Tetragonal CuGe2Zn3O6 from first principles

CuGe2Zn3O6 was built from MgCd2Sn3O6 (P4mm; itself made from SnO by substitution) by replacing Cd by Ge, then replacing Mg by Cu, then replacing Sn by Zn.

The geometry is from rev-vdW-DF2 (VASP, 520 eV cutoff) under symmetry constraints.

Computing times, on virtual CPUs of a shared server
Method | k-points | One run
rev-vdW-DF2 (VASP) | 8×8×2 | not given
rSCAN (GPAW) | 8×8×2 | 9.1 min on 8 CPUs
One run is the wall time to compute the 12-atom cell from scratch, at fixed geometry with those k-points, plus any analysis of its bands, orbitals and charges, which differs between methods.

An atom moved by 1.8 Å as the cell relaxed, so its bonds may not be those that it was built with. The cell's proportions changed by 26% as it relaxed. A machine-learned potential finds that this structure, once disturbed, distorts and gains at least 131 meV per atom. The density of states is a broadened average over interpolated bands, and can be 20% or more from the value at the Fermi level itself. The orbitals' densities at the program's own Fermi level add up to more than the rev-vdW-DF2 density of states. Two such values in three are over 10% too low, and some by half.

Property | rev-vdW-DF2
Formation energy (eV/atom) | −1.064
Volume per atom (Å³) | 13.84
Density of states within 0.4 eV of E_F (states/eV per atom) | 0.16

It has no band gap in rev-vdW-DF2, and the states at the Fermi level are mainly O p and Cu d.

The crystal is tetragonal (P4mm). Its primitive cell in extended XYZ format, in Å:
12
Lattice="3.8661 0 0 0 3.8661 0 0 0 11.1116" pbc="T T T"
O 1.933 0 10.906
O 0 1.933 10.906
O 1.933 0 3.694
O 0 1.933 3.694
O 1.933 0 7.721
O 0 1.933 7.721
Cu 1.933 1.933 0.143
Ge 1.933 1.933 2.725
Ge 0 0 4.564
Zn 0 0 10.413
Zn 1.933 1.933 8.174
Zn 0 0 7.121